Relaxed structures: Ba2TiSnO6

A uniaxial stress strained Ba2TiSnO6 along [001]. Positive strain is tensile. Indices refer to the conventional cell of the ordered crystal (Amm2). On the cubic axes of the simpler crystal in which Ti and Sn aren't told apart, [001] is of the type <110>. The atoms and the rest of the lattice relaxed, so that the only stress is the imposed one.

Ba2TiSnO6 (Amm2), -2% uniaxial strain along [001], relaxed in r2SCAN (VASP):
{"group": "Amm2", "cell": {"a": 8.131, "b": 5.806, "c": 5.703}, "sites": [["Ba", "4c", 0.2559, 0, 0.0015], ["O", "4c", 0.2584, 0, 0.5108], ["O", "4d", 0, 0.2496, 0.2555], ["O", "4e", 0.5, 0.2433, 0.2667], ["Sn", "2a", 0, 0, 0.5053], ["Ti", "2b", 0.5, 0, 0.4835]]}

Ba2TiSnO6 (Amm2), -2% uniaxial strain along [001], relaxed in PBE (VASP):
{"group": "Amm2", "cell": {"a": 8.175, "b": 5.869, "c": 5.782}, "sites": [["Ba", "4c", 0.256, 0, 0.9995], ["O", "4c", 0.2591, 0, 0.5131], ["O", "4d", 0, 0.2494, 0.2559], ["O", "4e", 0.5, 0.2413, 0.2687], ["Sn", "2a", 0, 0, 0.5057], ["Ti", "2b", 0.5, 0, 0.4777]]}

Ba2TiSnO6 (Amm2), -1% uniaxial strain along [001], relaxed in r2SCAN (VASP):
{"group": "Amm2", "cell": {"a": 8.106, "b": 5.801, "c": 5.761}, "sites": [["Ba", "4c", 0.2557, 0, 0.0007], ["O", "4c", 0.2583, 0, 0.5118], ["O", "4d", 0, 0.2495, 0.2557], ["O", "4e", 0.5, 0.2426, 0.2675], ["Sn", "2a", 0, 0, 0.5054], ["Ti", "2b", 0.5, 0, 0.481]]}

Ba2TiSnO6 (Amm2), -1% uniaxial strain along [001], relaxed in PBE (VASP):
{"group": "Amm2", "cell": {"a": 8.149, "b": 5.866, "c": 5.841}, "sites": [["Ba", "4c", 0.2557, 0, 0.9985], ["O", "4c", 0.259, 0, 0.5143], ["O", "4d", 0, 0.2494, 0.256], ["O", "4e", 0.5, 0.2406, 0.2695], ["Sn", "2a", 0, 0, 0.5057], ["Ti", "2b", 0.5, 0, 0.4756]]}

Ba2TiSnO6 (Amm2), +1% uniaxial strain along [001], relaxed in r2SCAN (VASP):
{"group": "Amm2", "cell": {"a": 8.058, "b": 5.795, "c": 5.878}, "sites": [["Ba", "4c", 0.2552, 0, 0.9991], ["O", "4c", 0.2582, 0, 0.5137], ["O", "4d", 0, 0.2495, 0.2561], ["O", "4e", 0.5, 0.2414, 0.269], ["Sn", "2a", 0, 0, 0.5056], ["Ti", "2b", 0.5, 0, 0.4765]]}

Ba2TiSnO6 (Amm2), +1% uniaxial strain along [001], relaxed in PBE (VASP):
{"group": "Amm2", "cell": {"a": 8.098, "b": 5.862, "c": 5.959}, "sites": [["Ba", "4c", 0.2551, 0, 0.9961], ["O", "4c", 0.259, 0, 0.5167], ["O", "4d", 0, 0.2494, 0.2565], ["O", "4e", 0.5, 0.2395, 0.2711], ["Sn", "2a", 0, 0, 0.5056], ["Ti", "2b", 0.5, 0, 0.4715]]}

Ba2TiSnO6 (Amm2), +2% uniaxial strain along [001], relaxed in r2SCAN (VASP):
{"group": "Amm2", "cell": {"a": 8.033, "b": 5.793, "c": 5.936}, "sites": [["Ba", "4c", 0.2549, 0, 0.998], ["O", "4c", 0.2582, 0, 0.5148], ["O", "4d", 0, 0.2494, 0.2564], ["O", "4e", 0.5, 0.2408, 0.2698], ["Sn", "2a", 0, 0, 0.5057], ["Ti", "2b", 0.5, 0, 0.4743]]}

Ba2TiSnO6 (Amm2), +2% uniaxial strain along [001], relaxed in PBE (VASP):
{"group": "Amm2", "cell": {"a": 8.073, "b": 5.862, "c": 6.018}, "sites": [["Ba", "4c", 0.2549, 0, 0.9947], ["O", "4c", 0.259, 0, 0.518], ["O", "4d", 0, 0.2494, 0.2568], ["O", "4e", 0.5, 0.239, 0.2719], ["Sn", "2a", 0, 0, 0.5055], ["Ti", "2b", 0.5, 0, 0.4695]]}

Ba2TiSnO6 (Amm2), +2% uniaxial strain along [001], other dimensions held, relaxed in r2SCAN (VASP):
{"group": "Amm2", "cell": {"a": 8.082, "b": 5.797, "c": 5.936}, "sites": [["Ba", "4c", 0.2549, 0, 0.9978], ["O", "4c", 0.2581, 0, 0.5143], ["O", "4d", 0, 0.2496, 0.2563], ["O", "4e", 0.5, 0.2408, 0.2704], ["Sn", "2a", 0, 0, 0.5055], ["Ti", "2b", 0.5, 0, 0.4745]]}

Ba2TiSnO6 (Amm2), +2% uniaxial strain along [001], other dimensions held, relaxed in PBE (VASP):
{"group": "Amm2", "cell": {"a": 8.124, "b": 5.864, "c": 6.018}, "sites": [["Ba", "4c", 0.2549, 0, 0.9947], ["O", "4c", 0.259, 0, 0.5174], ["O", "4d", 0, 0.2495, 0.2568], ["O", "4e", 0.5, 0.2391, 0.2725], ["Sn", "2a", 0, 0, 0.5054], ["Ti", "2b", 0.5, 0, 0.4697]]}
